WCrAs2 (Pmm2)

WCrAs2 was built from WMoN2 (Pmm2; itself made from WN by substitution) by replacing N by As, then replacing Mo by Cr.

The geometry is from PBEsol (GPAW, 550 eV cutoff) under symmetry constraints. Values from the machine-learned potential PET-OMat-S, LAK (VASP) and LDA (VASP) follow a separate relaxation.

Computing times, on virtual CPUs of a shared server
Method | k-points | One run
PBEsol (GPAW) | 11×11×6 | 1.9 min on 4 CPUs
LDA (VASP) | 11×11×6 | not given
LAK (VASP) | 11×11×6 | not given
PET-OMat-S | n/a | under 1 s on 1 CPU
One run is the wall time to compute the 4-atom cell from scratch, at fixed geometry with those k-points, plus any analysis of its bands, orbitals and charges, which differs between methods.

The density of states is a broadened average over interpolated bands, and can be 20% or more from the value at the Fermi level itself. The Fermi velocity is from interpolated bands, which at times puts it 10 to 20% too low. Bulk WCrAs2 was computed with parallel spins. At its relaxed geometry under PBEsol, the lower of two antiparallel starts ends about 20 meV per magnetic atom higher, and no other order was tried.

Formation energy (eV/atom): PET-OMat-S gives 0.041
Spin moment per atom (μB): PBEsol gives 0.30, LAK gives 0.53, LDA gives 0.00
Volume per atom (Å³): PBEsol gives 14.97, PET-OMat-S gives 15.47
Bulk modulus (GPa): PET-OMat-S gives 144
Density of states at E_F (states/eV per atom): PBEsol gives 0.70, LAK gives 0.31, LDA gives 0.71
Mean Fermi velocity (10⁵ m/s): PBEsol gives 3.0, LAK gives 3.6, LDA gives 3.2

It has no band gap in PBEsol, and the states at the Fermi level are mainly Cr d and W d.

At 0 K, PET-OMat-S finds no imaginary vibration in a supercell of 16 atoms.

The crystal is orthorhombic (Pmm2). Its primitive cell in JSON:
{"lattice_angstrom": [[3.2287, 0.0, 0.0], [0.0, 3.3362, 0.0], [0.0, 0.0, 5.559]], "species": ["As", "As", "Cr", "W"], "fractional": [[0.5, 0.0, 0.8181], [0.0, 0.0, 0.3489], [0.5, 0.5, 0.4943], [0.0, 0.5, 0.0053]]}